Crystal record: Sc2VC4 (Ibam)

The starting structure is that of Er2FeC4 (Ibam), with Fe replaced by V, and Er replaced by Sc.

Method
VASP relaxed the atoms and the lattice in PBE, with PBE PAW potentials (C, Sc_sv, V_pv), a 520 eV cutoff, Gaussian smearing of 0.1 eV and 6×6×6 k-points along the computed cell's own vectors. The spins are collinear and spin–orbit coupling is left out, so no moment has an orbital part. An atom's moment is the part within a sphere round it, so the atoms' moments needn't add up to the cell's. In a test, a search of spin orders like the one below ended with antiparallel spins for three in four known antiferromagnets, and with parallel ones for seven in eight ferromagnets.

Computing times, on virtual CPUs of a shared Intel Xeon server
Method | k-points | Work | Runs | Total CPU time
PBE (VASP) | 6×6×6 | 1 cell of 14 atoms, relaxed | 6 | 4 h
A total includes any relaxation, mostly from another method's geometry, and further runs for band edges, spin states, other properties or references, whose cells and meshes can differ.

The PBE formation energy is against the pure elements, each relaxed by the same method, and has no fitted corrections. In a test on known compounds, such values lay typically 0.05 eV per atom from measured enthalpies, and over 0.18 in one case of ten. It doesn't show whether the crystal is stable against other compounds.

Results
Net spin moment of the 14-atom cell: PBE gives 0.79 μB
Formation energy: PBE gives −0.253 eV/atom
Volume: PBE gives 11.54 Å³ per atom

In PBE the state given has parallel spins, and no gap or one of under 0.1 eV. Its spins started with sizes of 2.5 μB on V. The crystal was first relaxed from a start with parallel spins, and two other patterns of signs were then tried at that geometry. The first state is the one given. The nearest other had antiparallel spins that cancel, and lay within 1 meV per atom of V of it, above or below. So small a difference leaves the true order open. The relaxation kept the symmetry of the atoms and their starting spins. Any distortions of under 0.02 Å were then averaged out.

Structure
The crystal is orthorhombic (Ibam). Its 14-atom cell in fractional coordinates:
a, b, c = 6.267, 6.267, 6.267 Å; α, β, γ = 103.85°, 93.6°, 134.25°
C 0.586 0.6947 0.2807
C 0.414 0.3053 0.7193
C 0.914 0.1947 0.1087
C 0.086 0.8053 0.8913
C 0.6366 0.8613 0.4979
C 0.3634 0.1387 0.5021
C 0.1366 0.6387 0.7753
C 0.8634 0.3613 0.2247
Sc 0.8533 0.6432 0.4965
Sc 0.1467 0.3568 0.5035
Sc 0.6467 0.1432 0.7899
Sc 0.3533 0.8568 0.2101
V 0.25 0.25 0
V 0.75 0.75 0

Spin moments in μB, in the same order of atoms:
PBE: −0.01 −0.01 −0.01 −0.01 0.01 0.01 0.01 0.01 0.00 0.00 0.00 0.00 0.33 0.33